Relaxed structures: Fe2MnPt3Ni2

In Fe2MnPt3Ni2, every Fe atom was replaced by Cr, Ru or Pd. Each began in the structure of Fe2MnPt3Ni2, and the atoms and the lattice relaxed within its symmetry.

Pd2MnPt3Ni2 (Cmmm), held on the lattice of Fe2MnPt3Ni2, spin-polarized, relaxed in PBEsol (VASP):
{"group": "Cmmm", "cell": {"a": 7.285, "b": 7.487, "c": 3.764}, "sites": [["Mn", "2d", 0, 0, 0.5], ["Ni", "4f", 0.25, 0.25, 0.5], ["Pd", "4g", 0.2464, 0, 0], ["Pt", "2c", 0, 0.5, 0.5], ["Pt", "4i", 0, 0.2474, 0]]}
